Relaxed structures: Li2ScTa

In Li2ScTa, every Sc atom was replaced by Ti or Hf. Each began in the structure of Li2ScTa, and the atoms and the lattice relaxed within its symmetry.

Li2TiTa (Pmm2), held on the lattice of Li2ScTa, relaxed in PBEsol (VASP):
{"group": "Pmm2", "cell": {"a": 2.754, "b": 5.296, "c": 5.088}, "sites": [["Li", "1a", 0, 0, 0.9786], ["Li", "1c", 0.5, 0, 0.4918], ["Ta", "1b", 0, 0.5, 0.6643], ["Ti", "1d", 0.5, 0.5, 0.1986]]}
